Relaxed structures from a DFT study of interstitial F in MoS2 (P63/mmc)

They can include metastable forms and reference structures, such as a clean host or a free molecule. Learned potentials proposed many of the starting structures, and made any amorphous part.

A periodic cell (FMo18S36, charge -1), relaxed in r2SCAN+rVV10:
55
Lattice="9.5196 0 0 4.7598 8.2442 0 0 0 12.4361" pbc="T T T"
F 14.27 8.233 0.008
S 1.617 0.939 1.629
S 4.763 0.933 1.618
S 7.909 0.934 1.627
S 3.184 3.666 1.62
S 6.338 3.664 1.62
S 9.522 3.664 1.598
S 4.759 6.389 1.629
S 7.93 6.421 1.597
S 11.111 6.42 1.599
Mo 3.176 1.838 3.192
Mo 6.341 1.838 3.192
Mo 9.518 1.83 3.158
Mo 4.76 4.576 3.194
Mo 7.932 4.582 3.155
Mo 11.103 4.582 3.155
Mo 6.342 7.332 3.158
Mo 9.517 7.33 3.155
Mo 12.692 7.331 3.16
S 1.582 0.917 4.722
S 4.762 0.906 4.732
S 7.942 0.918 4.722
S 3.161 3.677 4.732
S 6.363 3.676 4.732
S 9.521 3.671 4.707
S 4.762 6.425 4.722
S 7.936 6.416 4.706
S 11.103 6.415 4.707
S 3.176 1.83 7.722
S 6.343 1.829 7.723
S 9.517 1.819 7.708
S 4.759 4.574 7.722
S 7.917 4.568 7.698
S 11.117 4.566 7.696
S 6.337 7.327 7.708
S 9.516 7.339 7.696
S 12.698 7.327 7.706
Mo 9.52 3.668 9.237
Mo 7.938 6.407 9.237
Mo 11.103 6.407 9.235
Mo 1.587 0.914 9.269
Mo 4.762 0.915 9.274
Mo 7.938 0.912 9.271
Mo 3.176 3.663 9.273
Mo 6.347 3.662 9.275
Mo 4.76 6.415 9.271
S 3.169 1.825 10.83
S 6.349 1.824 10.831
S 9.52 1.855 10.801
S 4.758 4.58 10.831
S 7.941 4.58 10.81
S 11.095 4.579 10.809
S 6.371 7.311 10.802
S 9.518 7.312 10.81
S 12.66 7.306 10.8

A periodic cell (FMo18S36, charge +1), relaxed in r2SCAN+rVV10:
55
Lattice="9.5196 0 0 4.7598 8.2442 0 0 0 12.4361" pbc="T T T"
S 7.934 0.921 1.647
S 6.345 3.664 1.645
S 9.524 3.663 1.646
S 4.764 6.414 1.647
S 7.933 6.421 1.645
S 11.105 6.414 1.646
S 1.571 0.91 1.685
S 4.777 0.912 1.68
S 3.176 3.681 1.678
Mo 3.171 1.831 3.218
Mo 6.349 1.832 3.211
Mo 9.511 1.832 3.212
Mo 4.761 4.582 3.209
Mo 7.931 4.58 3.194
Mo 11.101 4.582 3.207
Mo 6.342 7.322 3.212
Mo 9.519 7.323 3.209
Mo 12.691 7.326 3.197
S 1.583 0.916 4.766
S 4.766 0.916 4.765
S 7.933 0.911 4.758
S 3.175 3.672 4.764
S 6.355 3.671 4.755
S 9.516 3.671 4.755
S 4.756 6.415 4.758
S 7.935 6.408 4.755
S 11.112 6.416 4.756
S 3.178 1.835 7.713
S 6.374 1.845 7.704
S 9.49 1.842 7.701
S 4.784 4.598 7.704
S 7.935 4.582 7.733
S 11.084 4.6 7.702
S 6.339 7.297 7.7
S 9.527 7.297 7.701
S 12.688 7.324 7.736
Mo 1.527 0.881 9.231
Mo 4.83 0.876 9.238
Mo 3.174 3.746 9.242
Mo 7.936 0.931 9.283
Mo 6.348 3.666 9.283
Mo 9.529 3.664 9.28
Mo 4.773 6.408 9.283
Mo 7.936 6.422 9.279
Mo 11.097 6.407 9.284
S 3.171 1.828 10.508
S 6.351 1.827 10.835
S 9.519 1.825 10.832
S 4.761 4.586 10.838
S 7.937 4.583 10.837
S 11.102 4.586 10.844
S 6.34 7.328 10.832
S 9.524 7.321 10.841
S 12.69 7.325 10.838
F 3.134 1.784 12.114

A periodic cell (FMo18S36, atomic moments summing to 0.8 μB), relaxed in r2SCAN+rVV10:
55
Lattice="9.5196 0 0 4.7598 8.2442 0 0 0 12.4361" pbc="T T T"
S 1.554 0.902 1.728
S 4.785 0.912 1.71
S 7.936 0.923 1.669
S 3.179 3.683 1.703
S 6.349 3.667 1.667
S 9.527 3.663 1.669
S 4.765 6.415 1.668
S 7.934 6.425 1.669
S 11.108 6.415 1.665
Mo 3.171 1.83 3.244
Mo 6.353 1.834 3.236
Mo 9.507 1.833 3.243
Mo 4.763 4.585 3.231
Mo 7.935 4.584 3.218
Mo 11.105 4.585 3.229
Mo 6.34 7.319 3.242
Mo 9.524 7.324 3.232
Mo 12.692 7.328 3.219
S 1.581 0.915 4.794
S 4.769 0.916 4.787
S 7.931 0.912 4.785
S 3.177 3.674 4.784
S 6.358 3.674 4.777
S 9.519 3.676 4.779
S 4.753 6.414 4.783
S 7.94 6.409 4.78
S 11.114 6.417 4.778
S 3.174 1.833 7.621
S 6.369 1.843 7.677
S 9.502 1.841 7.678
S 4.781 4.595 7.676
S 7.934 4.581 7.7
S 11.087 4.593 7.673
S 6.346 7.309 7.677
S 9.521 7.306 7.674
S 12.691 7.327 7.701
Mo 1.578 0.911 9.197
Mo 4.782 0.907 9.19
Mo 7.939 0.922 9.248
Mo 3.176 3.691 9.188
Mo 6.35 3.667 9.25
Mo 9.524 3.667 9.248
Mo 4.767 6.417 9.248
Mo 7.937 6.417 9.248
Mo 11.106 6.414 9.248
S 3.182 1.838 10.569
S 6.342 1.826 10.796
S 9.527 1.826 10.796
S 4.753 4.579 10.795
S 7.934 4.58 10.808
S 11.114 4.577 10.796
S 6.345 7.336 10.796
S 9.522 7.335 10.796
S 12.692 7.326 10.806
F 3.075 1.724 12.346

A periodic cell (FMo18S36, charge -1), relaxed in r2SCAN+rVV10:
55
Lattice="9.5196 0 0 4.7598 8.2442 0 0 0 12.4361" pbc="T T T"
S 1.563 0.882 1.546
S 4.729 0.882 1.547
S 7.908 0.89 1.53
S 3.153 3.616 1.521
S 6.332 3.627 1.533
S 9.49 3.629 1.53
S 4.75 6.384 1.521
S 7.906 6.38 1.548
S 11.066 6.39 1.518
Mo 3.143 1.795 3.097
Mo 6.32 1.795 3.094
Mo 9.49 1.798 3.092
Mo 4.734 4.544 3.062
Mo 7.907 4.539 3.096
Mo 11.087 4.549 3.056
Mo 6.318 7.293 3.098
Mo 9.488 7.292 3.097
Mo 12.666 7.284 3.057
S 7.91 0.844 4.62
S 3.151 3.642 4.632
S 6.307 3.636 4.634
S 9.537 3.651 4.619
S 4.726 6.372 4.631
S 11.09 6.376 4.63
S 1.556 0.886 4.654
S 4.736 0.885 4.653
S 7.907 6.374 4.655
F 7.896 2.727 6.231
S 3.195 1.782 7.844
S 6.31 1.778 7.845
S 9.572 1.784 7.846
S 4.787 4.54 7.818
S 11.129 4.538 7.821
S 6.382 7.293 7.842
S 9.533 7.293 7.844
S 12.715 7.295 7.815
S 7.961 4.575 7.854
Mo 1.615 0.876 9.411
Mo 4.775 0.875 9.42
Mo 7.951 0.887 9.37
Mo 3.201 3.63 9.377
Mo 6.373 3.629 9.378
Mo 9.546 3.627 9.381
Mo 4.785 6.377 9.374
Mo 7.96 6.382 9.418
Mo 11.136 6.377 9.376
S 6.374 1.797 10.94
S 9.529 1.792 10.937
S 4.782 4.546 10.926
S 7.956 4.531 10.944
S 11.136 4.543 10.927
S 12.717 7.294 10.92
S 3.19 1.808 10.956
S 6.354 7.281 10.953
S 9.559 7.277 10.957

A periodic cell (FMo38S76, charge -1), relaxed in r2SCAN+rVV10:
115
Lattice="-11.1062 -8.2442 0 1.5866 -13.7404 0 -3.1732 -5.4962 12.4361" pbc="T T T"
F -0.005 -0.006 0.006
S -7.91 -21.05 1.616
S -9.52 -18.326 1.584
S -6.347 -18.327 1.588
S -7.934 -15.571 1.576
S -4.757 -15.569 1.575
S -1.577 -15.564 1.585
S -9.528 -12.815 1.588
S -6.348 -12.818 1.575
S -3.163 -12.816 1.588
S -0.021 -12.807 1.617
S -11.106 -10.098 1.616
S -7.941 -10.067 1.584
S -4.761 -10.072 1.58
S -1.584 -10.082 1.59
S -6.355 -7.321 1.59
S -3.173 -7.325 1.578
S 0 -7.326 1.581
S -4.758 -4.576 1.581
S -1.578 -4.571 1.589
Mo -7.932 -17.399 3.137
Mo -4.759 -17.397 3.136
Mo -9.516 -14.653 3.137
Mo -6.345 -14.651 3.129
Mo -3.172 -14.652 3.136
Mo -7.932 -11.903 3.136
Mo -4.761 -11.905 3.136
Mo -6.346 -9.156 3.138
Mo -3.173 -9.154 3.138
Mo 0.002 -9.156 3.139
Mo -4.757 -6.408 3.138
Mo -1.587 -6.409 3.138
Mo -3.172 -3.658 3.138
Mo -9.518 -20.149 3.152
Mo -6.338 -20.143 3.171
Mo 0.004 -14.65 3.151
Mo -11.105 -11.912 3.171
Mo -1.593 -11.899 3.171
Mo -9.521 -9.154 3.15
S -7.933 -21.065 4.713
S -9.518 -18.311 4.697
S -6.345 -18.301 4.703
S -3.174 -18.315 4.69
S -11.104 -15.569 4.691
S -7.929 -15.568 4.689
S -4.761 -15.567 4.688
S -1.592 -15.571 4.696
S -9.505 -12.829 4.703
S -6.347 -12.823 4.688
S -3.188 -12.828 4.703
S 0 -12.82 4.714
S -11.106 -10.073 4.714
S -7.929 -10.077 4.696
S -4.761 -10.075 4.69
S -1.588 -10.057 4.704
S -6.332 -7.332 4.704
S -3.173 -7.325 4.692
S -1.599 -4.585 4.704
S -11.095 -22.895 7.733
S -9.52 -20.155 7.744
S -6.361 -20.148 7.731
S -11.105 -17.423 7.732
S -7.932 -17.405 7.746
S -4.763 -17.404 7.74
S -1.587 -17.407 7.723
S -12.693 -14.66 7.723
S -9.505 -14.653 7.733
S -6.345 -14.657 7.748
S -3.187 -14.651 7.734
S -11.101 -11.91 7.74
S -7.931 -11.914 7.748
S -4.763 -11.912 7.748
S -1.589 -11.912 7.745
S -9.518 -9.165 7.746
S -6.347 -9.18 7.733
S -3.175 -9.17 7.74
S -4.759 -6.415 7.722
Mo -9.521 -23.822 9.298
Mo -11.106 -21.071 9.298
Mo -7.936 -21.072 9.298
Mo -12.695 -18.325 9.298
Mo -9.52 -18.326 9.299
Mo -6.347 -18.324 9.298
Mo -3.172 -18.326 9.286
Mo -11.099 -15.581 9.265
Mo -7.932 -15.576 9.3
Mo -4.761 -15.577 9.3
Mo -1.588 -15.568 9.266
Mo -12.696 -12.83 9.285
Mo -9.521 -12.829 9.3
Mo -6.348 -12.829 9.307
Mo -3.176 -12.828 9.3
Mo -7.934 -10.083 9.3
Mo -4.761 -10.081 9.3
Mo -6.355 -7.337 9.264
Mo -3.174 -7.331 9.285
S -11.114 -22.909 10.847
S -6.338 -20.16 10.846
S -11.108 -17.398 10.847
S -1.586 -17.382 10.821
S -12.671 -14.673 10.82
S -9.529 -14.664 10.848
S -3.165 -14.665 10.849
S -6.346 -9.153 10.848
S -4.783 -6.43 10.819
S -7.934 -22.904 10.855
S -12.693 -20.155 10.856
S -9.52 -20.156 10.858
S -7.932 -17.408 10.856
S -4.752 -17.414 10.852
S -6.346 -14.662 10.861
S -11.116 -11.916 10.852
S -7.936 -11.911 10.861
S -4.759 -11.909 10.861
S -3.173 -9.154 10.852

A periodic cell (FMo38S76, charge +1), relaxed in r2SCAN+rVV10:
115
Lattice="-11.1062 -8.2442 0 1.5866 -13.7404 0 -3.1732 -5.4962 12.4361" pbc="T T T"
S -7.948 -21.077 1.641
S -9.509 -18.328 1.591
S -6.346 -18.309 1.635
S -7.931 -15.583 1.579
S -4.76 -15.583 1.579
S -1.585 -15.574 1.57
S -9.518 -12.822 1.569
S -6.349 -12.824 1.57
S -3.173 -12.824 1.566
S 0.009 -12.82 1.581
S -11.099 -10.07 1.583
S -7.934 -10.063 1.593
S -4.769 -10.071 1.58
S -1.586 -10.075 1.569
S -6.335 -7.335 1.637
S -3.183 -7.325 1.579
S 0.001 -7.331 1.567
S -4.771 -4.587 1.591
S -1.59 -4.58 1.568
Mo -9.52 -14.655 3.124
Mo -6.346 -14.655 3.129
Mo -3.173 -14.655 3.124
Mo -0.002 -14.656 3.131
Mo -11.108 -11.91 3.125
Mo -7.933 -11.909 3.13
Mo -4.759 -11.91 3.124
Mo -1.589 -11.908 3.125
Mo -3.172 -9.161 3.129
Mo 0 -9.16 3.128
Mo -1.586 -6.413 3.124
Mo -3.173 -3.665 3.129
Mo -9.529 -20.151 3.162
Mo -6.347 -20.153 3.18
Mo -7.937 -17.398 3.159
Mo -4.756 -17.398 3.159
Mo -9.524 -9.167 3.163
Mo -6.343 -9.167 3.161
Mo -4.753 -6.412 3.159
S -7.944 -21.073 4.724
S -9.533 -18.311 4.705
S -6.346 -18.309 4.722
S -3.161 -18.314 4.703
S -11.106 -15.571 4.678
S -7.934 -15.557 4.692
S -4.757 -15.556 4.692
S -1.59 -15.572 4.68
S -9.523 -12.827 4.68
S -6.343 -12.825 4.68
S -3.174 -12.825 4.678
S -0.018 -12.828 4.694
S -11.121 -10.089 4.695
S -7.932 -10.093 4.705
S -4.747 -10.088 4.693
S -1.587 -10.078 4.68
S -6.336 -7.335 4.723
S -3.159 -7.336 4.692
S -1.585 -4.583 4.679
S -11.138 -22.855 7.72
S -1.644 -17.396 7.716
S -12.716 -14.712 7.716
S -9.498 -14.709 7.718
S -11.105 -11.908 7.712
S -7.874 -11.902 7.72
S -9.483 -9.116 7.721
S -9.518 -20.138 7.77
S -6.337 -20.141 7.774
S -11.108 -17.42 7.768
S -7.927 -17.419 7.773
S -4.775 -17.403 7.772
S -6.334 -14.664 7.77
S -3.184 -14.648 7.768
S -4.743 -11.909 7.773
S -1.595 -11.894 7.773
S -6.332 -9.156 7.769
S -3.181 -9.176 7.772
S -4.773 -6.42 7.769
Mo -9.518 -23.73 9.239
Mo -12.769 -12.869 9.231
Mo -9.443 -12.87 9.236
Mo -11.115 -21.057 9.319
Mo -7.922 -21.058 9.32
Mo -12.697 -18.318 9.334
Mo -9.518 -18.318 9.332
Mo -6.346 -18.322 9.338
Mo -3.186 -18.317 9.317
Mo -11.107 -15.573 9.297
Mo -7.93 -15.587 9.318
Mo -4.758 -15.577 9.331
Mo -1.585 -15.573 9.297
Mo -6.33 -12.823 9.319
Mo -3.168 -12.823 9.334
Mo -7.933 -10.079 9.3
Mo -4.76 -10.084 9.335
Mo -6.35 -7.329 9.332
Mo -3.179 -7.344 9.318
S -11.109 -11.912 10.487
S -1.585 -17.41 10.848
S -12.699 -14.654 10.847
S -9.516 -14.654 10.85
S -11.102 -22.897 10.851
S -7.935 -22.898 10.852
S -9.52 -20.152 10.882
S -6.345 -20.154 10.894
S -12.69 -20.148 10.891
S -11.107 -17.387 10.879
S -7.934 -17.404 10.892
S -4.758 -17.405 10.892
S -6.345 -14.658 10.881
S -3.158 -14.666 10.878
S -7.932 -11.916 10.851
S -4.756 -11.916 10.893
S -6.36 -9.17 10.88
S -3.179 -9.161 10.891
S -4.76 -6.413 10.881
F -11.131 -11.937 12.076

A periodic cell (FMo38S76, atomic moments summing to 0.8 μB), relaxed in r2SCAN+rVV10:
115
Lattice="-11.1062 -8.2442 0 1.5866 -13.7404 0 -3.1732 -5.4962 12.4361" pbc="T T T"
S -9.508 -18.333 1.621
S -7.93 -15.586 1.597
S -4.762 -15.585 1.597
S -1.584 -15.572 1.591
S -9.518 -12.819 1.588
S -6.349 -12.822 1.588
S -3.173 -12.822 1.586
S 0.01 -12.818 1.61
S -11.098 -10.067 1.609
S -7.938 -10.056 1.621
S -4.771 -10.066 1.602
S -1.586 -10.074 1.592
S -3.186 -7.324 1.6
S 0.001 -7.332 1.586
S -4.774 -4.589 1.614
S -1.59 -4.578 1.587
S -7.97 -21.086 1.697
S -6.347 -18.314 1.662
S -6.332 -7.334 1.672
Mo -9.519 -14.655 3.141
Mo -6.346 -14.655 3.146
Mo -3.175 -14.655 3.143
Mo -11.11 -11.91 3.147
Mo -4.76 -11.909 3.144
Mo -1.592 -11.908 3.149
Mo -1.586 -6.413 3.142
Mo -3.175 -3.664 3.149
Mo -9.537 -20.151 3.203
Mo -6.35 -20.155 3.214
Mo -7.935 -17.399 3.183
Mo -4.758 -17.398 3.182
Mo -0.005 -14.656 3.157
Mo -7.933 -11.908 3.151
Mo -9.529 -9.171 3.202
Mo -6.342 -9.166 3.189
Mo -3.172 -9.161 3.151
Mo -0.001 -9.159 3.152
Mo -4.752 -6.413 3.187
S -9.534 -18.302 4.734
S -6.346 -18.305 4.748
S -3.161 -18.311 4.726
S -11.105 -15.566 4.696
S -7.934 -15.553 4.709
S -4.758 -15.554 4.711
S -1.594 -15.572 4.701
S -9.521 -12.829 4.696
S -6.343 -12.825 4.698
S -3.178 -12.825 4.698
S -0.028 -12.83 4.724
S -11.128 -10.093 4.722
S -7.929 -10.096 4.734
S -4.744 -10.089 4.715
S -1.588 -10.075 4.702
S -3.154 -7.334 4.713
S -1.587 -4.584 4.697
S -7.948 -21.074 4.763
S -6.333 -7.334 4.753
S -11.105 -11.908 7.615
S -11.136 -22.866 7.695
S -9.521 -20.14 7.746
S -11.11 -17.421 7.745
S -1.627 -17.395 7.697
S -12.706 -14.696 7.697
S -9.506 -14.699 7.695
S -6.337 -14.664 7.745
S -3.188 -14.647 7.745
S -7.89 -11.902 7.695
S -6.331 -9.154 7.745
S -9.49 -9.127 7.695
S -4.768 -6.417 7.747
S -6.338 -20.143 7.752
S -7.929 -17.417 7.752
S -4.771 -17.403 7.753
S -4.749 -11.906 7.752
S -1.598 -11.898 7.751
S -3.177 -9.172 7.752
Mo -9.519 -23.789 9.19
Mo -12.709 -12.834 9.197
Mo -9.497 -12.837 9.193
Mo -11.112 -21.06 9.291
Mo -7.929 -21.061 9.291
Mo -12.696 -18.319 9.311
Mo -9.52 -18.319 9.308
Mo -6.346 -18.321 9.314
Mo -3.178 -18.32 9.293
Mo -11.106 -15.572 9.271
Mo -7.929 -15.58 9.291
Mo -4.759 -15.574 9.308
Mo -1.586 -15.572 9.271
Mo -6.339 -12.825 9.292
Mo -3.172 -12.824 9.311
Mo -7.933 -10.077 9.27
Mo -4.76 -10.079 9.311
Mo -6.347 -7.329 9.308
Mo -3.176 -7.334 9.293
S -11.099 -11.902 10.558
S -11.091 -22.913 10.814
S -7.948 -22.913 10.814
S -1.563 -17.411 10.815
S -12.688 -14.633 10.814
S -9.523 -14.636 10.814
S -7.952 -11.915 10.815
S -12.689 -20.154 10.865
S -9.522 -20.158 10.854
S -6.35 -20.159 10.866
S -11.107 -17.386 10.855
S -7.936 -17.399 10.866
S -4.752 -17.406 10.866
S -6.351 -14.655 10.855
S -3.158 -14.667 10.854
S -4.765 -11.913 10.865
S -6.363 -9.17 10.854
S -3.175 -9.154 10.866
S -4.754 -6.41 10.856
F -11.224 -12.04 12.318

A periodic cell (FMo38S76, charge -1), relaxed in r2SCAN+rVV10:
115
Lattice="-11.1062 -8.2442 0 1.5866 -13.7404 0 -3.1732 -5.4962 12.4361" pbc="T T T"
S -7.956 -21.066 1.533
S -9.543 -18.323 1.533
S -6.379 -18.327 1.522
S -7.955 -15.576 1.53
S -4.782 -15.562 1.52
S -1.609 -15.571 1.529
S -9.529 -12.832 1.518
S -6.367 -12.825 1.526
S -3.193 -12.824 1.531
S -0.021 -12.825 1.534
S -11.129 -10.064 1.521
S -7.957 -10.075 1.529
S -4.792 -10.083 1.518
S -1.597 -10.084 1.52
S -6.372 -7.329 1.528
S -3.195 -7.327 1.513
S -0.019 -7.331 1.528
S -4.78 -4.582 1.515
S -1.609 -4.582 1.514
Mo -9.541 -20.152 3.092
Mo -6.369 -20.152 3.087
Mo -7.955 -17.406 3.086
Mo -4.787 -17.4 3.055
Mo -9.539 -14.657 3.084
Mo -6.367 -14.654 3.083
Mo -3.194 -14.654 3.085
Mo -0.021 -14.654 3.087
Mo -11.118 -11.904 3.053
Mo -7.952 -11.909 3.082
Mo -4.783 -11.908 3.083
Mo -1.606 -11.907 3.087
Mo -9.543 -9.157 3.085
Mo -6.37 -9.16 3.083
Mo -3.194 -9.168 3.054
Mo -0.021 -9.161 3.087
Mo -4.779 -6.411 3.076
Mo -1.607 -6.412 3.075
Mo -3.193 -3.665 3.076
S -7.954 -21.071 4.646
S -9.542 -18.319 4.647
S -6.361 -18.318 4.637
S -3.214 -18.311 4.613
S -11.134 -15.569 4.641
S -7.955 -15.574 4.642
S -4.782 -15.581 4.635
S -1.61 -15.58 4.641
S -9.546 -12.822 4.633
S -6.368 -12.825 4.642
S -3.196 -12.825 4.642
S -0.024 -12.827 4.647
S -11.128 -10.086 4.636
S -7.955 -10.078 4.64
S -4.776 -10.073 4.633
S -1.616 -10.072 4.637
S -3.195 -7.358 4.611
S -6.363 -7.327 4.64
S -1.579 -4.565 4.608
F -3.206 -5.481 6.215
S -11.091 -22.905 7.811
S -9.499 -20.154 7.803
S -6.322 -20.158 7.812
S -11.086 -17.4 7.808
S -7.913 -17.405 7.803
S -4.733 -17.41 7.803
S -1.565 -17.376 7.833
S -12.652 -14.667 7.829
S -9.507 -14.66 7.806
S -6.326 -14.659 7.798
S -3.145 -14.662 7.808
S -11.092 -11.911 7.804
S -7.915 -11.908 7.799
S -4.738 -11.909 7.798
S -1.565 -11.91 7.802
S -9.499 -9.161 7.806
S -6.327 -9.154 7.809
S -3.152 -9.156 7.8
S -4.772 -6.43 7.835
Mo -9.498 -23.819 9.362
Mo -11.085 -21.07 9.362
Mo -7.916 -21.069 9.363
Mo -12.675 -18.325 9.358
Mo -9.501 -18.325 9.361
Mo -6.329 -18.322 9.36
Mo -3.155 -18.323 9.367
Mo -11.082 -15.578 9.385
Mo -7.914 -15.572 9.358
Mo -4.741 -15.574 9.357
Mo -1.566 -15.566 9.391
Mo -12.676 -12.825 9.368
Mo -9.5 -12.826 9.357
Mo -6.327 -12.827 9.353
Mo -3.155 -12.827 9.358
Mo -7.911 -10.082 9.361
Mo -4.739 -10.081 9.357
Mo -6.337 -7.336 9.393
Mo -3.156 -7.332 9.367
S -11.076 -22.895 10.927
S -7.911 -22.903 10.916
S -12.675 -20.154 10.914
S -9.5 -20.152 10.918
S -6.338 -20.146 10.927
S -11.087 -17.416 10.922
S -7.912 -17.403 10.913
S -4.742 -17.403 10.915
S -1.568 -17.408 10.931
S -12.676 -14.657 10.926
S -9.491 -14.652 10.922
S -6.325 -14.657 10.911
S -3.164 -14.652 10.924
S -11.084 -11.91 10.917
S -7.912 -11.914 10.912
S -4.741 -11.91 10.911
S -6.326 -9.175 10.925
S -3.153 -9.163 10.915
S -4.739 -6.412 10.929

A periodic cell (FMo18S36, charge +1), relaxed in HSE06:
55
Lattice="9.5196 0 0 4.7598 8.2442 0 0 0 12.4361" pbc="T T T"
S 1.567 0.907 1.688
S 4.777 0.91 1.686
S 7.934 0.92 1.665
S 3.175 3.681 1.685
S 6.345 3.664 1.663
S 9.522 3.662 1.663
S 4.763 6.413 1.664
S 7.932 6.419 1.664
S 11.105 6.413 1.663
Mo 3.169 1.828 3.203
Mo 6.347 1.83 3.204
Mo 9.51 1.829 3.205
Mo 4.759 4.58 3.202
Mo 7.929 4.578 3.191
Mo 11.1 4.58 3.2
Mo 6.34 7.321 3.205
Mo 9.518 7.322 3.202
Mo 12.688 7.325 3.193
S 1.586 0.916 4.734
S 4.761 0.916 4.732
S 7.932 0.911 4.731
S 3.174 3.666 4.731
S 6.353 3.67 4.728
S 9.516 3.67 4.728
S 4.755 6.414 4.731
S 7.935 6.408 4.728
S 11.111 6.415 4.729
S 6.378 1.842 7.73
S 9.488 1.839 7.729
S 4.784 4.602 7.731
S 11.083 4.604 7.728
S 6.335 7.297 7.728
S 9.53 7.296 7.727
S 3.177 1.835 7.775
S 7.936 4.582 7.763
S 12.688 7.324 7.766
Mo 1.519 0.877 9.248
Mo 4.841 0.872 9.253
Mo 7.937 0.933 9.287
Mo 6.346 3.665 9.288
Mo 9.535 3.662 9.285
Mo 3.175 3.759 9.255
Mo 4.777 6.407 9.287
Mo 7.938 6.43 9.284
Mo 11.093 6.405 9.288
S 3.173 1.83 10.516
S 6.358 1.827 10.822
S 9.512 1.825 10.819
S 4.764 4.591 10.824
S 7.938 4.583 10.815
S 11.1 4.591 10.829
S 6.338 7.323 10.82
S 9.527 7.317 10.828
S 12.69 7.325 10.819
F 3.154 1.807 12.076

A periodic cell (FMo18S36, net moment 1 μB), relaxed in HSE06:
55
Lattice="9.5196 0 0 4.7598 8.2442 0 0 0 12.4361" pbc="T T T"
S 1.552 0.901 1.744
S 4.783 0.913 1.726
S 7.936 0.924 1.693
S 3.179 3.68 1.719
S 6.348 3.666 1.691
S 9.526 3.662 1.693
S 4.765 6.414 1.692
S 7.933 6.425 1.693
S 11.107 6.415 1.688
Mo 3.169 1.828 3.242
Mo 6.35 1.832 3.236
Mo 9.507 1.831 3.245
Mo 4.759 4.582 3.232
Mo 7.935 4.583 3.22
Mo 11.106 4.584 3.229
Mo 6.338 7.32 3.244
Mo 9.524 7.326 3.232
Mo 12.691 7.327 3.221
S 1.581 0.915 4.774
S 4.767 0.917 4.767
S 7.93 0.911 4.764
S 3.176 3.671 4.763
S 6.357 3.674 4.755
S 9.519 3.676 4.758
S 4.752 6.412 4.762
S 7.94 6.41 4.759
S 11.113 6.416 4.757
S 3.175 1.833 7.645
S 6.371 1.843 7.698
S 9.502 1.841 7.699
S 4.782 4.597 7.697
S 7.935 4.582 7.722
S 11.087 4.595 7.694
S 6.346 7.309 7.698
S 9.522 7.306 7.695
S 12.692 7.328 7.722
Mo 1.58 0.913 9.198
Mo 4.782 0.909 9.192
Mo 7.941 0.923 9.246
Mo 3.177 3.691 9.188
Mo 6.351 3.668 9.248
Mo 9.527 3.667 9.247
Mo 4.769 6.418 9.246
Mo 7.938 6.419 9.246
Mo 11.105 6.414 9.246
S 3.183 1.84 10.562
S 6.343 1.826 10.772
S 9.529 1.826 10.773
S 4.754 4.58 10.771
S 7.935 4.581 10.783
S 11.116 4.578 10.773
S 6.346 7.338 10.773
S 9.523 7.337 10.773
S 12.692 7.326 10.781
F 3.07 1.718 12.345

A periodic cell (FMo18S36, charge -1), relaxed in HSE06:
55
Lattice="9.5196 0 0 4.7598 8.2442 0 0 0 12.4361" pbc="T T T"
F 14.27 8.233 0.008
S 1.616 0.937 1.647
S 4.761 0.932 1.637
S 7.908 0.932 1.646
S 3.183 3.665 1.638
S 6.337 3.663 1.639
S 9.52 3.663 1.617
S 4.758 6.388 1.648
S 7.929 6.419 1.616
S 11.11 6.418 1.618
Mo 3.176 1.838 3.192
Mo 6.341 1.838 3.192
Mo 9.518 1.83 3.158
Mo 4.76 4.576 3.194
Mo 7.932 4.582 3.155
Mo 11.103 4.581 3.155
Mo 6.341 7.332 3.158
Mo 9.517 7.33 3.155
Mo 12.692 7.331 3.16
S 1.581 0.916 4.703
S 4.76 0.905 4.713
S 7.94 0.917 4.704
S 3.159 3.676 4.714
S 6.361 3.675 4.713
S 9.519 3.67 4.688
S 4.761 6.424 4.704
S 7.935 6.415 4.687
S 11.101 6.414 4.688
S 3.177 1.831 7.74
S 6.345 1.83 7.742
S 9.518 1.821 7.726
S 4.76 4.576 7.741
S 7.919 4.569 7.717
S 11.119 4.567 7.715
S 6.339 7.328 7.726
S 9.518 7.34 7.715
S 12.699 7.329 7.725
Mo 9.52 3.668 9.237
Mo 7.938 6.407 9.237
Mo 11.103 6.407 9.235
Mo 1.587 0.914 9.269
Mo 4.762 0.915 9.274
Mo 7.938 0.912 9.271
Mo 3.176 3.663 9.273
Mo 6.347 3.662 9.275
Mo 4.76 6.415 9.271
S 3.171 1.827 10.811
S 6.35 1.825 10.813
S 9.522 1.857 10.782
S 4.759 4.581 10.812
S 7.942 4.582 10.791
S 11.097 4.581 10.791
S 6.372 7.312 10.783
S 9.519 7.313 10.791
S 12.661 7.307 10.781

A periodic cell (FMo18S36, charge +1), relaxed in DD-RSH-CAM:
55
Lattice="9.5196 0 0 4.7598 8.2442 0 0 0 12.4361" pbc="T T T"
S 1.57 0.909 1.681
S 4.775 0.911 1.679
S 7.934 0.92 1.661
S 3.175 3.679 1.678
S 6.345 3.664 1.658
S 9.522 3.663 1.659
S 4.763 6.414 1.66
S 7.932 6.418 1.659
S 11.105 6.414 1.659
Mo 3.169 1.828 3.198
Mo 6.346 1.829 3.198
Mo 9.511 1.829 3.2
Mo 4.758 4.58 3.197
Mo 7.928 4.578 3.187
Mo 11.099 4.58 3.195
Mo 6.34 7.322 3.199
Mo 9.517 7.322 3.196
Mo 12.688 7.324 3.189
S 1.587 0.917 4.729
S 4.761 0.916 4.727
S 7.932 0.912 4.727
S 3.174 3.666 4.726
S 6.352 3.669 4.723
S 9.517 3.669 4.723
S 4.755 6.414 4.726
S 7.935 6.409 4.723
S 11.111 6.415 4.724
S 6.377 1.841 7.735
S 9.489 1.838 7.733
S 4.783 4.601 7.735
S 11.084 4.604 7.732
S 6.335 7.298 7.732
S 9.531 7.296 7.731
S 3.177 1.834 7.789
S 7.936 4.582 7.768
S 12.687 7.324 7.769
Mo 1.516 0.875 9.257
Mo 4.844 0.87 9.262
Mo 7.937 0.934 9.291
Mo 6.346 3.665 9.292
Mo 9.536 3.661 9.29
Mo 3.175 3.762 9.264
Mo 4.777 6.407 9.291
Mo 7.938 6.431 9.289
Mo 11.093 6.404 9.292
S 3.173 1.83 10.52
S 6.361 1.827 10.828
S 9.509 1.824 10.825
S 4.765 4.593 10.83
S 7.938 4.583 10.819
S 11.099 4.594 10.836
S 6.336 7.32 10.826
S 9.529 7.314 10.835
S 12.69 7.324 10.822
F 3.157 1.81 12.055
